Relaxed structures: IrO2

A uniaxial stress strained IrO2 along [100]. Positive strain is tensile. The atoms and the rest of the lattice relaxed, so that the only stress is the imposed one.

IrO2 (P42/mnm), -1% uniaxial strain along [100], relaxed in r2SCAN (our DFT code):
{"group": "Pnnm", "cell": {"a": 4.442, "b": 4.523, "c": 3.164}, "sites": [["Ir", "2a", 0, 0, 0], ["O", "4g", 0.193, 0.8104, 0.5]]}

IrO2 (P42/mnm), -1% uniaxial strain along [100], relaxed in PBEsol (our DFT code):
{"group": "Pnnm", "cell": {"a": 4.427, "b": 4.507, "c": 3.156}, "sites": [["Ir", "2a", 0, 0, 0], ["O", "4g", 0.1926, 0.8105, 0.5]]}

IrO2 (P42/mnm), -1% uniaxial strain along [100], relaxed in LDA (VASP):
{"group": "Pnnm", "cell": {"a": 4.41, "b": 4.491, "c": 3.155}, "sites": [["Ir", "2a", 0, 0, 0], ["O", "4g", 0.1925, 0.811, 0.5]]}

IrO2 (P42/mnm), -1% uniaxial strain along [100], relaxed in r2SCAN+SOC (our DFT code):
{"group": "Pnnm", "cell": {"a": 4.453, "b": 4.532, "c": 3.164}, "sites": [["Ir", "2a", 0, 0, 0], ["O", "4g", 0.1935, 0.8103, 0.5]]}

IrO2 (P42/mnm), -1% uniaxial strain along [100], relaxed in HSE06 (our DFT code):
{"group": "Pnnm", "cell": {"a": 4.427, "b": 4.505, "c": 3.136}, "sites": [["Ir", "2a", 0, 0, 0], ["O", "4g", 0.1933, 0.8096, 0.5]]}

IrO2 (P42/mnm), -1% uniaxial strain along [100], relaxed in HISS (our DFT code):
{"group": "Pnnm", "cell": {"a": 4.412, "b": 4.49, "c": 3.12}, "sites": [["Ir", "2a", 0, 0, 0], ["O", "4g", 0.1939, 0.8091, 0.5]]}

IrO2 (P42/mnm), +1% uniaxial strain along [100], relaxed in r2SCAN (our DFT code):
{"group": "Pnnm", "cell": {"a": 4.452, "b": 4.532, "c": 3.16}, "sites": [["Ir", "2a", 0, 0, 0], ["O", "4g", 0.1932, 0.8102, 0.5]]}

IrO2 (P42/mnm), +1% uniaxial strain along [100], relaxed in PBEsol (our DFT code):
{"group": "Pnnm", "cell": {"a": 4.436, "b": 4.516, "c": 3.152}, "sites": [["Ir", "2a", 0, 0, 0], ["O", "4g", 0.1928, 0.8102, 0.5]]}

IrO2 (P42/mnm), +1% uniaxial strain along [100], relaxed in LDA (VASP):
{"group": "Pnnm", "cell": {"a": 4.417, "b": 4.499, "c": 3.151}, "sites": [["Ir", "2a", 0, 0, 0], ["O", "4g", 0.1927, 0.8107, 0.5]]}

IrO2 (P42/mnm), +1% uniaxial strain along [100], relaxed in r2SCAN+SOC (our DFT code):
{"group": "Pnnm", "cell": {"a": 4.462, "b": 4.543, "c": 3.16}, "sites": [["Ir", "2a", 0, 0, 0], ["O", "4g", 0.1937, 0.81, 0.5]]}

IrO2 (P42/mnm), +1% uniaxial strain along [100], relaxed in HSE06 (our DFT code):
{"group": "Pnnm", "cell": {"a": 4.438, "b": 4.517, "c": 3.132}, "sites": [["Ir", "2a", 0, 0, 0], ["O", "4g", 0.1935, 0.8093, 0.5]]}

IrO2 (P42/mnm), +1% uniaxial strain along [100], relaxed in HISS (our DFT code):
{"group": "Pnnm", "cell": {"a": 4.423, "b": 4.501, "c": 3.115}, "sites": [["Ir", "2a", 0, 0, 0], ["O", "4g", 0.1941, 0.8087, 0.5]]}

IrO2 (P42/mnm), +2% uniaxial strain along [100], relaxed in r2SCAN (our DFT code):
{"group": "Pnnm", "cell": {"a": 4.416, "b": 4.577, "c": 3.158}, "sites": [["Ir", "2a", 0, 0, 0], ["O", "4g", 0.195, 0.8116, 0.5]]}

IrO2 (P42/mnm), +2% uniaxial strain along [100], relaxed in PBEsol (our DFT code):
{"group": "Pnnm", "cell": {"a": 4.4, "b": 4.561, "c": 3.15}, "sites": [["Ir", "2a", 0, 0, 0], ["O", "4g", 0.1945, 0.8116, 0.5]]}

IrO2 (P42/mnm), +2% uniaxial strain along [100], relaxed in LDA (VASP):
{"group": "Pnnm", "cell": {"a": 4.38, "b": 4.544, "c": 3.149}, "sites": [["Ir", "2a", 0, 0, 0], ["O", "4g", 0.1944, 0.8121, 0.5]]}

IrO2 (P42/mnm), +2% uniaxial strain along [100], relaxed in r2SCAN+SOC (our DFT code):
{"group": "Pnnm", "cell": {"a": 4.426, "b": 4.587, "c": 3.158}, "sites": [["Ir", "2a", 0, 0, 0], ["O", "4g", 0.1958, 0.8116, 0.5]]}

IrO2 (P42/mnm), +2% uniaxial strain along [100], relaxed in mBEEF (VASP):
{"group": "Pnnm", "cell": {"a": 4.419, "b": 4.575, "c": 3.141}, "sites": [["Ir", "2a", 0, 0, 0], ["O", "4g", 0.1951, 0.8109, 0.5]]}

IrO2 (P42/mnm), +2% uniaxial strain along [100], relaxed in HSE06 (our DFT code):
{"group": "Pnnm", "cell": {"a": 4.404, "b": 4.562, "c": 3.129}, "sites": [["Ir", "2a", 0, 0, 0], ["O", "4g", 0.1951, 0.8104, 0.5]]}

IrO2 (P42/mnm), +2% uniaxial strain along [100], relaxed in HISS (our DFT code):
{"group": "Pnnm", "cell": {"a": 4.389, "b": 4.545, "c": 3.112}, "sites": [["Ir", "2a", 0, 0, 0], ["O", "4g", 0.1957, 0.8099, 0.5]]}

IrO2 (P42/mnm), +2% uniaxial strain along [100], other dimensions held, relaxed in r2SCAN (our DFT code):
{"group": "Pnnm", "cell": {"a": 4.487, "b": 4.577, "c": 3.162}, "sites": [["Ir", "2a", 0, 0, 0], ["O", "4g", 0.1935, 0.8096, 0.5]]}

IrO2 (P42/mnm), +2% uniaxial strain along [100], other dimensions held, relaxed in PBEsol (our DFT code):
{"group": "Pnnm", "cell": {"a": 4.472, "b": 4.561, "c": 3.154}, "sites": [["Ir", "2a", 0, 0, 0], ["O", "4g", 0.1932, 0.8097, 0.5]]}

IrO2 (P42/mnm), +2% uniaxial strain along [100], other dimensions held, relaxed in LDA (VASP):
{"group": "Pnnm", "cell": {"a": 4.454, "b": 4.544, "c": 3.153}, "sites": [["Ir", "2a", 0, 0, 0], ["O", "4g", 0.193, 0.81, 0.5]]}

IrO2 (P42/mnm), +2% uniaxial strain along [100], other dimensions held, relaxed in r2SCAN+SOC (our DFT code):
{"group": "Pnnm", "cell": {"a": 4.498, "b": 4.587, "c": 3.162}, "sites": [["Ir", "2a", 0, 0, 0], ["O", "4g", 0.1941, 0.8095, 0.5]]}

IrO2 (P42/mnm), +2% uniaxial strain along [100], other dimensions held, relaxed in HSE06 (our DFT code):
{"group": "Pnnm", "cell": {"a": 4.472, "b": 4.562, "c": 3.134}, "sites": [["Ir", "2a", 0, 0, 0], ["O", "4g", 0.194, 0.8088, 0.5]]}

IrO2 (P42/mnm), +2% uniaxial strain along [100], other dimensions held, relaxed in HISS (our DFT code):
{"group": "Pnnm", "cell": {"a": 4.456, "b": 4.545, "c": 3.118}, "sites": [["Ir", "2a", 0, 0, 0], ["O", "4g", 0.1947, 0.8083, 0.5]]}
